Crystal record: C5Si7 (Cm)

This crystal was modelled from Ge5Si7 (Cm; itself made from Si by substitution) by replacing Ge by C.

GPAW relaxed the cell in PBEsol, with GPAW's PBE PAW data sets, plane waves to 550 eV, Gaussian smearing of 0.1 eV. A copy was also relaxed with the machine-learned potential PET-MAD-S 1.6.

Computing times, on virtual CPUs of a shared server
Method | k-points | One run
PBEsol (GPAW) | 9×9×4 | 3.6 min on 4 CPUs
PET-MAD-S 1.6 | n/a | under 1 s on 1 CPU
One run is the wall time to compute the 12-atom cell from scratch, at fixed geometry with those k-points, plus any analysis of its bands, orbitals and charges, which differs between methods.

The density of states is a broadened average over interpolated bands, and can be 20% or more from the value at the Fermi level itself. The formation energy's elemental references include diamond-cubic C.

{"space_group": "Cm (No. 8)", "abc_angstrom": [10.439, 3.14, 9.554], "angles": [90, 112.91, 90], "sites": [["Si", "2a", 0.4919, 0, 0.3606], ["Si", "2a", 0.1745, 0, 0.6752], ["Si", "2a", 0.5205, 0, 0.8983], ["Si", "2a", 0.9806, 0, 0.7201], ["Si", "2a", 0.3362, 0, 0.9672], ["Si", "2a", 0.6956, 0, 0.1287], ["Si", "2a", 0.8016, 0, 0.492], ["C", "2a", 0.0115, 0, 0.2493], ["C", "2a", 0.6496, 0, 0.5497], ["C", "2a", 0.8681, 0, 0.1011], ["C", "2a", 0.1633, 0, 0.2277], ["C", "2a", 0.3066, 0, 0.3801]]}

Property | PBEsol | PET-MAD-S 1.6
Formation energy (eV/atom) | 0.311 | 0.315
Volume per atom (Å³) | 12.02 | 11.99
Bulk modulus (GPa) | n/a | 159
Density of states within 0.4 eV of E_F (states/eV per atom) | 0.10 | n/a

It has no band gap in PBEsol, and the states at the Fermi level are mainly Si p and Si s. The tight-binding model GFN1-xTB disagrees on the volume per atom, giving 13.06 Å³.

At 0 K, PET-MAD-S 1.6 finds no imaginary vibration in a supercell of 48 atoms. In PBEsol it is unstable against its elements.